Relaxed structures: Ti2Rh4Ni2B

In Ti2Rh4Ni2B, one Ti atom in 8 was replaced by V or Hf. All runs used one cell of 36 atoms, in which the atoms and the lattice relaxed.

Ti2Rh4Ni2B (I4/mmm), relaxed in r2SCAN+rVV10+SOC:
{"group": "I4/mmm", "cell": {"a": 5.535, "c": 7.344}, "sites": [["B", "2a", 0, 0, 0], ["Ni", "4e", 0, 0, 0.2604], ["Rh", "8h", 0.2421, 0.2421, 0.5], ["Ti", "4d", 0, 0.5, 0.25]]}

Ti2Rh4Ni2B (I4/mmm), relaxed in HISS:
{"group": "I4/mmm", "cell": {"a": 5.509, "c": 7.305}, "sites": [["B", "2a", 0, 0, 0], ["Ni", "4e", 0, 0, 0.2587], ["Rh", "8h", 0.2433, 0.2433, 0.5], ["Ti", "4d", 0, 0.5, 0.25]]}

V substituting for Ti in Ti2Rh4Ni2B (I4/mmm), 1 in 8, relaxed in r2SCAN:
{"group": "I-42m", "cell": {"a": 7.84, "c": 14.717}, "sites": [["B", "8i", 0.2492, 0.2492, 0.8743], ["Ni", "8i", 0.2475, 0.2475, 0.5046], ["Ni", "8i", 0.2489, 0.2489, 0.7444], ["Rh", "16j", 0.0073, 0.2472, 0.6232], ["Rh", "16j", 0.0084, 0.2509, 0.1248], ["Ti", "2a", 0, 0, 0], ["Ti", "4c", 0, 0.5, 0], ["Ti", "4d", 0, 0.5, 0.25], ["Ti", "4e", 0, 0, 0.2493], ["V", "2b", 0, 0, 0.5]]}

V substituting for Ti in Ti2Rh4Ni2B (I4/mmm), 1 in 8, relaxed in PBEsol:
{"group": "I-42m", "cell": {"a": 7.795, "c": 14.691}, "sites": [["B", "8i", 0.2492, 0.2492, 0.8743], ["Ni", "8i", 0.2474, 0.2474, 0.5047], ["Ni", "8i", 0.249, 0.249, 0.7444], ["Rh", "16j", 0.0077, 0.2474, 0.6234], ["Rh", "16j", 0.0089, 0.2509, 0.1248], ["Ti", "2a", 0, 0, 0], ["Ti", "4c", 0, 0.5, 0], ["Ti", "4d", 0, 0.5, 0.25], ["Ti", "4e", 0, 0, 0.2493], ["V", "2b", 0, 0, 0.5]]}

V substituting for Ti in Ti2Rh4Ni2B (I4/mmm), 1 in 8, relaxed in r2SCAN+rVV10+SOC:
{"group": "I-42m", "cell": {"a": 7.818, "c": 14.672}, "sites": [["B", "8i", 0.2491, 0.2491, 0.8742], ["Ni", "8i", 0.2475, 0.2475, 0.5047], ["Ni", "8i", 0.2489, 0.2489, 0.7443], ["Rh", "16j", 0.0074, 0.2472, 0.6233], ["Rh", "16j", 0.0086, 0.2509, 0.1248], ["Ti", "2a", 0, 0, 0], ["Ti", "4c", 0, 0.5, 0], ["Ti", "4d", 0, 0.5, 0.25], ["Ti", "4e", 0, 0, 0.2493], ["V", "2b", 0, 0, 0.5]]}

V substituting for Ti in Ti2Rh4Ni2B (I4/mmm), 1 in 8, relaxed in HSE06:
{"group": "I-42m", "cell": {"a": 7.806, "c": 14.663}, "sites": [["B", "8i", 0.2494, 0.2494, 0.8744], ["Ni", "8i", 0.2486, 0.2486, 0.745], ["Ni", "8i", 0.2488, 0.2488, 0.5042], ["Rh", "16j", 0.0068, 0.2468, 0.6227], ["Rh", "16j", 0.0077, 0.2509, 0.1252], ["Ti", "2a", 0, 0, 0], ["Ti", "4c", 0, 0.5, 0], ["Ti", "4d", 0, 0.5, 0.25], ["Ti", "4e", 0, 0, 0.2496], ["V", "2b", 0, 0, 0.5]]}

V substituting for Ti in Ti2Rh4Ni2B (I4/mmm), 1 in 8, relaxed in HISS:
{"group": "I-42m", "cell": {"a": 7.786, "c": 14.569}, "sites": [["B", "8i", 0.2495, 0.2495, 0.8744], ["Ni", "8i", 0.2482, 0.2482, 0.7452], ["Ni", "8i", 0.2495, 0.2495, 0.0039], ["Rh", "16j", 0.0064, 0.2466, 0.6221], ["Rh", "16j", 0.0071, 0.2509, 0.1256], ["Ti", "2a", 0, 0, 0], ["Ti", "4c", 0, 0.5, 0], ["Ti", "4d", 0, 0.5, 0.25], ["Ti", "4e", 0, 0, 0.2499], ["V", "2b", 0, 0, 0.5]]}

Hf substituting for Ti in Ti2Rh4Ni2B (I4/mmm), 1 in 8, relaxed in r2SCAN:
{"group": "I-42m", "cell": {"a": 7.867, "c": 14.79}, "sites": [["B", "8i", 0.2495, 0.2495, 0.3756], ["Hf", "2b", 0, 0, 0.5], ["Ni", "8i", 0.2477, 0.2477, 0.0055], ["Ni", "8i", 0.2487, 0.2487, 0.2454], ["Rh", "16j", 0.007, 0.2492, 0.1251], ["Rh", "16j", 0.0082, 0.2535, 0.6275], ["Ti", "2a", 0, 0, 0], ["Ti", "4c", 0, 0.5, 0], ["Ti", "4d", 0, 0.5, 0.25], ["Ti", "4e", 0, 0, 0.2498]]}

Hf substituting for Ti in Ti2Rh4Ni2B (I4/mmm), 1 in 8, relaxed in PBEsol:
{"group": "I-42m", "cell": {"a": 7.823, "c": 14.76}, "sites": [["B", "8i", 0.2494, 0.2494, 0.3756], ["Hf", "2b", 0, 0, 0.5], ["Ni", "8i", 0.2476, 0.2476, 0.0056], ["Ni", "8i", 0.2487, 0.2487, 0.2454], ["Rh", "16j", 0.0074, 0.2491, 0.1251], ["Rh", "16j", 0.0087, 0.2535, 0.6274], ["Ti", "2a", 0, 0, 0], ["Ti", "4c", 0, 0.5, 0], ["Ti", "4d", 0, 0.5, 0.25], ["Ti", "4e", 0, 0, 0.2499]]}

Hf substituting for Ti in Ti2Rh4Ni2B (I4/mmm), 1 in 8, relaxed in r2SCAN+rVV10+SOC:
{"group": "I-42m", "cell": {"a": 7.845, "c": 14.744}, "sites": [["B", "8i", 0.2495, 0.2495, 0.3756], ["Hf", "2b", 0, 0, 0.5], ["Ni", "8i", 0.2478, 0.2478, 0.0056], ["Ni", "8i", 0.2487, 0.2487, 0.2454], ["Rh", "16j", 0.0072, 0.2492, 0.1251], ["Rh", "16j", 0.0084, 0.2534, 0.6274], ["Ti", "2a", 0, 0, 0], ["Ti", "4c", 0, 0.5, 0], ["Ti", "4d", 0, 0.5, 0.25], ["Ti", "4e", 0, 0, 0.2499]]}

Hf substituting for Ti in Ti2Rh4Ni2B (I4/mmm), 1 in 8, relaxed in HSE06:
{"group": "I-42m", "cell": {"a": 7.832, "c": 14.761}, "sites": [["B", "8i", 0.2496, 0.2496, 0.3755], ["Hf", "2b", 0, 0, 0.5], ["Ni", "8i", 0.2483, 0.2483, 0.0049], ["Ni", "8i", 0.2486, 0.2486, 0.2459], ["Rh", "16j", 0.0065, 0.2491, 0.1249], ["Rh", "16j", 0.0076, 0.2538, 0.6279], ["Ti", "2a", 0, 0, 0], ["Ti", "4c", 0, 0.5, 0], ["Ti", "4d", 0, 0.5, 0.25], ["Ti", "4e", 0, 0, 0.2495]]}

Hf substituting for Ti in Ti2Rh4Ni2B (I4/mmm), 1 in 8, relaxed in HISS:
{"group": "I-42m", "cell": {"a": 7.809, "c": 14.682}, "sites": [["B", "8i", 0.2497, 0.2497, 0.3754], ["Hf", "2b", 0, 0, 0.5], ["Ni", "8i", 0.2485, 0.2485, 0.2462], ["Ni", "8i", 0.2487, 0.2487, 0.0045], ["Rh", "16j", 0.0061, 0.2491, 0.1248], ["Rh", "16j", 0.0071, 0.254, 0.628], ["Ti", "2a", 0, 0, 0], ["Ti", "4c", 0, 0.5, 0], ["Ti", "4d", 0, 0.5, 0.25], ["Ti", "4e", 0, 0, 0.2494]]}
